Relaxed structures: InGaPSb

Biaxial strain was applied to InGaPSb in the (001) plane. Positive strain is tensile. Indices refer to the conventional cell of the ordered crystal (Pmm2). The atoms and the rest of the lattice relaxed, so that the only stress is the imposed one.

InGaPSb (Pmm2), -0.8% biaxial strain in the (001) plane, relaxed in PBE (VASP):
{"group": "Pmm2", "cell": {"a": 4.221, "b": 4.285, "c": 6.162}, "sites": [["Ga", "1a", 0, 0, 0.9763], ["In", "1d", 0.5, 0.5, 0.5275], ["P", "1c", 0.5, 0, 0.7666], ["Sb", "1b", 0, 0.5, 0.2296]]}

InGaPSb (Pmm2), -1.6% biaxial strain in the (001) plane, relaxed in PBE (VASP):
{"group": "Pmm2", "cell": {"a": 4.187, "b": 4.251, "c": 6.207}, "sites": [["Ga", "1a", 0, 0, 0.9763], ["In", "1d", 0.5, 0.5, 0.5273], ["P", "1c", 0.5, 0, 0.7667], ["Sb", "1b", 0, 0.5, 0.2296]]}

InGaPSb (Pmm2), -2.4% biaxial strain in the (001) plane, relaxed in PBE (VASP):
{"group": "Pmm2", "cell": {"a": 4.153, "b": 4.216, "c": 6.251}, "sites": [["Ga", "1a", 0, 0, 0.9763], ["In", "1d", 0.5, 0.5, 0.5272], ["P", "1c", 0.5, 0, 0.7669], ["Sb", "1b", 0, 0.5, 0.2297]]}

InGaPSb (Pmm2), -2.4% biaxial strain in the (001) plane, other dimensions held, relaxed in PBE (VASP):
{"group": "Pmm2", "cell": {"a": 4.153, "b": 4.216, "c": 6.118}, "sites": [["Ga", "1a", 0, 0, 0.9758], ["In", "1d", 0.5, 0.5, 0.5278], ["P", "1c", 0.5, 0, 0.7671], ["Sb", "1b", 0, 0.5, 0.2293]]}
